Relaxed structures: GeSi3

In GeSi3, every Ge atom was replaced by C or Sn. Each began in the structure of GeSi3, and the atoms and the lattice relaxed within its symmetry.

GeSi3 (P-4m2), relaxed in revTPSS (VASP):
{"group": "P-4m2", "cell": {"a": 3.889, "c": 5.497}, "sites": [["Ge", "1a", 0, 0, 0], ["Si", "1c", 0.5, 0.5, 0.5], ["Si", "2g", 0, 0.5, 0.7438]]}

GeSi3 (P-4m2), relaxed in vdW-DF-cx (SIESTA):
{"group": "P-4m2", "cell": {"a": 3.921, "c": 5.542}, "sites": [["Ge", "1a", 0, 0, 0], ["Si", "1c", 0.5, 0.5, 0.5], ["Si", "2g", 0, 0.5, 0.7442]]}

SnSi3 (P-4m2), relaxed in revTPSS (VASP):
{"group": "P-4m2", "cell": {"a": 4.033, "c": 5.762}, "sites": [["Si", "1c", 0.5, 0.5, 0.5], ["Si", "2g", 0, 0.5, 0.7239], ["Sn", "1a", 0, 0, 0]]}

SnSi3 (P-4m2), relaxed in vdW-DF-cx (SIESTA):
{"group": "P-4m2", "cell": {"a": 4.063, "c": 5.793}, "sites": [["Si", "1c", 0.5, 0.5, 0.5], ["Si", "2g", 0, 0.5, 0.7255], ["Sn", "1a", 0, 0, 0]]}
